Relaxed structures: LiBGeO4

In strained LiBGeO4, one Li atom in 8 was replaced by Mg or Hg. All runs used one cell of 56 atoms, in which the atoms and the lattice normal to the strained plane relaxed.

LiBGeO4 (I-4), under -1.2% of biaxial strain in the (001) plane, relaxed in PBEsol:
{"group": "I-4", "cell": {"a": 4.456, "c": 6.984}, "sites": [["B", "2c", 0, 0.5, 0.25], ["Ge", "2a", 0, 0, 0], ["Li", "2b", 0, 0, 0.5], ["O", "8g", 0.1751, 0.2873, 0.1332]]}

Mg substituting for Li in LiBGeO4 (I-4), under -1.2% of biaxial strain in the (001) plane, 1 in 8, relaxed in PBEsol:
{"group": "I-4", "cell": {"a": 8.912, "c": 14.096}, "sites": [["B", "8g", 0.0004, 0.7468, 0.875], ["B", "8g", 0.0004, 0.2494, 0.3734], ["Ge", "2c", 0, 0.5, 0.25], ["Ge", "2d", 0, 0.5, 0.75], ["Ge", "4e", 0, 0, 0.2493], ["Ge", "8g", 0.2443, 0.2462, 0.502], ["Li", "2b", 0, 0, 0.5], ["Li", "4f", 0, 0.5, 0.0029], ["Li", "8g", 0.2488, 0.2496, 0.2487], ["Mg", "2a", 0, 0, 0], ["O", "8g", 0.0878, 0.8585, 0.8211], ["O", "8g", 0.0881, 0.3544, 0.8158], ["O", "8g", 0.0884, 0.8557, 0.3151], ["O", "8g", 0.0889, 0.3553, 0.3161], ["O", "8g", 0.1047, 0.1593, 0.4318], ["O", "8g", 0.1051, 0.663, 0.4318], ["O", "8g", 0.1053, 0.6585, 0.9332], ["O", "8g", 0.107, 0.1658, 0.9359]]}

Hg substituting for Li in LiBGeO4 (I-4), under -1.2% of biaxial strain in the (001) plane, 1 in 8, relaxed in PBEsol:
{"group": "I-4", "cell": {"a": 8.912, "c": 14.302}, "sites": [["B", "8g", 0.0063, 0.75, 0.3756], ["B", "8g", 0.0085, 0.2546, 0.8705], ["Ge", "2c", 0, 0.5, 0.25], ["Ge", "2d", 0, 0.5, 0.75], ["Ge", "4e", 0, 0, 0.2508], ["Ge", "8g", 0.2429, 0.2529, 0.5007], ["Hg", "2a", 0, 0, 0], ["Li", "2b", 0, 0, 0.5], ["Li", "4f", 0, 0.5, 0.0037], ["Li", "8g", 0.2483, 0.2508, 0.2539], ["O", "8g", 0.0811, 0.3558, 0.3178], ["O", "8g", 0.0817, 0.8513, 0.8138], ["O", "8g", 0.0889, 0.8576, 0.3168], ["O", "8g", 0.0917, 0.3631, 0.8151], ["O", "8g", 0.094, 0.6664, 0.9359], ["O", "8g", 0.0964, 0.166, 0.4374], ["O", "8g", 0.1157, 0.6636, 0.4319], ["O", "8g", 0.1329, 0.1722, 0.9158]]}
